Relaxed structures: HgS

In HgS, a fraction x of the Hg atoms was replaced by Be. Every composition used one cell of 8 atoms with 4 of these sites, and the atoms and the lattice relaxed.

BeHgS2 (P-4m2), relaxed in PBE (ABINIT):
{"group": "P-4m2", "cell": {"a": 3.73, "c": 5.71}, "sites": [["Be", "1a", 0, 0, 0], ["Hg", "1c", 0.5, 0.5, 0.5], ["S", "2g", 0, 0.5, 0.192]]}
